Relaxed structures: Cd3S2Se

One point defect at a time was put into Cd3S2Se: Se vacancy (site 1 of 2); Se vacancy (site 2 of 2); Cd vacancy (site 5 of 6). The perfect cell has 36 atoms. Its lattice was held, and the atoms relaxed.

A neutral Se vacancy (site 1 of 2) in Cd3S2Se (Cm), 36-atom cell, relaxed in PBEsol:
35
Lattice="-7.7144 -6.2743 0.0067 -7.7144 6.2743 0.0067 2.6098 0 -9.5952" pbc="T T T"
Cd -1.025 -2.125 -9.111
Cd -1.025 2.125 -9.111
Cd -8.765 0 -8.936
Cd -4.495 -4.151 -8.467
Cd -4.482 0 -8.474
Cd -4.495 4.151 -8.467
S -4.681 -2.078 -7.017
S -12.429 0 -7.023
S -4.681 2.078 -7.017
S -8.362 -4.13 -6.545
S -8.362 4.13 -6.545
S -8.305 0 -6.449
Cd 0.597 0 -6.397
Cd -6.955 -2.092 -5.877
Cd -6.955 2.092 -5.877
Cd -2.889 -2.1 -5.211
Cd -10.546 0 -5.249
Cd -2.889 2.1 -5.211
S -10.896 -2.043 -3.807
S -2.736 0 -3.786
S -10.896 2.043 -3.807
Se -6.493 -2.214 -3.291
Se -6.493 2.214 -3.291
Cd -5.063 0 -2.65
Cd -5.517 -4.698 -2.631
Cd -5.517 4.698 -2.631
Cd -0.451 0 -2.321
Cd -8.914 -2.079 -2.203
Cd -8.914 2.079 -2.203
Se -8.984 -4.256 -0.714
Se -8.984 4.256 -0.714
Se -9.062 0 -0.61
S -12.626 -2.052 -0.128
S -4.88 0 -0.112
S -12.626 2.052 -0.128

A neutral Se vacancy (site 2 of 2) in Cd3S2Se (Cm), 36-atom cell, relaxed in PBEsol:
35
Lattice="-7.7144 -6.2743 0.0067 -7.7144 6.2743 0.0067 2.6098 0 -9.5952" pbc="T T T"
Cd -8.339 0 -9.474
Cd -0.971 -2.127 -9.021
Cd -0.971 2.127 -9.021
Cd -4.448 -4.19 -8.573
Cd -4.448 4.19 -8.573
Cd -4.109 0 -8.072
S -12.432 0 -7.141
S -4.684 -2.15 -6.996
S -4.684 2.15 -6.996
S -8.273 0 -6.808
S -8.3 -4.165 -6.514
S -8.3 4.165 -6.514
Cd 0.737 0 -5.974
Cd -7.03 -2.024 -5.901
Cd -7.03 2.024 -5.901
Cd -10.519 0 -5.47
Cd -2.784 -2.15 -5.231
Cd -2.784 2.15 -5.231
S -10.745 -2.004 -3.885
S -3.034 0 -3.88
S -10.745 2.004 -3.885
Se -14.316 0 -3.359
Se -6.785 -2.027 -3.262
Se -6.785 2.027 -3.262
Cd -5.276 -4.116 -2.67
Cd -5.249 0 -2.663
Cd -5.276 4.116 -2.67
Cd -1.199 0 -2.129
Cd -9.137 -1.506 -1.899
Cd -9.137 1.506 -1.899
Se -9.024 -3.989 -0.726
Se -9.024 3.989 -0.726
S -12.522 -2.051 -0.163
S -12.522 2.051 -0.163
S -4.843 0 -0.103

A neutral Cd vacancy (site 5 of 6) in Cd3S2Se (Cm), 36-atom cell, spin-polarized, relaxed in PBEsol:
35
Lattice="-7.7144 -6.2743 0.0067 -7.7144 6.2743 0.0067 2.6098 0 -9.5952" pbc="T T T"
Cd -1.089 -2.128 -9.031
Cd -1.089 2.128 -9.031
Cd -4.394 -4.193 -8.514
Cd -4.597 0 -8.544
Cd -4.394 4.193 -8.514
S -4.688 -2.099 -7.076
S -12.386 0 -7.06
S -4.688 2.099 -7.076
S -8.295 0 -6.578
S -8.299 -4.188 -6.531
S -8.299 4.188 -6.531
Cd -7.004 -2.053 -5.999
Cd 0.756 0 -5.992
Cd -7.004 2.053 -5.999
Cd -10.482 0 -5.354
Cd -2.833 -2.096 -5.337
Cd -2.833 2.096 -5.337
S -10.712 -2.088 -3.891
S -3.009 0 -3.903
S -10.712 2.088 -3.891
Se -6.583 -2.1 -3.359
Se -14.244 0 -3.371
Se -6.583 2.1 -3.359
Cd -5.194 0 -2.617
Cd -5.154 -4.181 -2.542
Cd -5.154 4.181 -2.542
Cd -1.15 0 -2.199
Cd -8.903 -1.987 -2.105
Cd -8.903 1.987 -2.105
Se -9.038 -4.179 -0.624
Se -9.038 4.179 -0.624
Se -9.326 0 -0.485
S -12.515 -2.022 -0.084
S -4.929 0 -0.105
S -12.515 2.022 -0.084
